Relaxed structures: Ta2O5

A uniaxial stress strained Ta2O5 along [010]. Positive strain is tensile. The atoms and the rest of the lattice relaxed, so that the only stress is the imposed one.

Ta2O5 (Pmmn), -2.25% uniaxial strain along [010], relaxed in PBE:
{"group": "Pmmn", "origin": 2, "cell": {"a": 3.905, "b": 12.81, "c": 3.929}, "sites": [["O", "2a", 0.25, 0.25, 0.9914], ["O", "4e", 0.25, 0.0999, 0.4848], ["O", "4e", 0.25, 0.5668, 0.0066], ["Ta", "4e", 0.25, 0.1023, 0.9543]]}

Ta2O5 (Pmmn), -2.25% uniaxial strain along [010], other dimensions held, relaxed in PBE:
{"group": "Pmmn", "origin": 2, "cell": {"a": 3.864, "b": 12.81, "c": 3.909}, "sites": [["O", "2a", 0.25, 0.25, 0.9911], ["O", "4e", 0.25, 0.1003, 0.4836], ["O", "4e", 0.25, 0.5665, 0.0057], ["Ta", "4e", 0.25, 0.1028, 0.9563]]}
